Pd3Cu3Si2 (Pmmm)

This crystal was built from Pd3Ni3Si2 (Pmmm; itself made from Ni3Fe by substitution) by replacing Ni by Cu.

The geometry is from PBEsol (Quantum ESPRESSO, 45 Ry cutoff) under symmetry constraints. Values from the machine-learned potential SevenNet-l3i5 follow a separate relaxation.

Computing times, on virtual CPUs of a shared server
Method | k-points | One run
PBEsol (Quantum ESPRESSO) | 10×10×5 | 3.4 min on 8 CPUs
SevenNet-l3i5 | n/a | under 1 s on 1 CPU
One run is the wall time to compute the 8-atom cell from scratch, at fixed geometry with those k-points, plus any analysis of its bands, orbitals and charges, which differs between methods.

A machine-learned potential finds that this structure, once disturbed, distorts and gains at least 55 meV per atom. The density of states is a broadened average over interpolated bands, and can be 20% or more from the value at the Fermi level itself.

Orthorhombic, Pmmm (No. 47), with a = 3.579 Å, b = 3.721 Å, c = 7.676 Å
Si 2q (0, 0, 0.247)
Cu 1e (0, 1/2, 0), 1d (1/2, 0, 1/2), 1g (0, 1/2, 1/2)
Pd 2t (1/2, 1/2, 0.261), 1b (1/2, 0, 0)

Method | Formation energy (eV/atom) | Volume per atom (Å³) | Bulk modulus (GPa) | Density of states at E_F (states/eV per atom)
PBEsol | −0.317 | 12.78 | n/a | 0.54
SevenNet-l3i5 | −0.299 | 13.25 | 156 | n/a

It has no band gap in PBEsol. Local-orbital BLYP in the program SIESTA disagrees on the formation energy, giving −0.133 eV/atom.

At 0 K, SevenNet-l3i5 finds it unstable, with imaginary vibration at the zone centre (down to 25i cm⁻¹).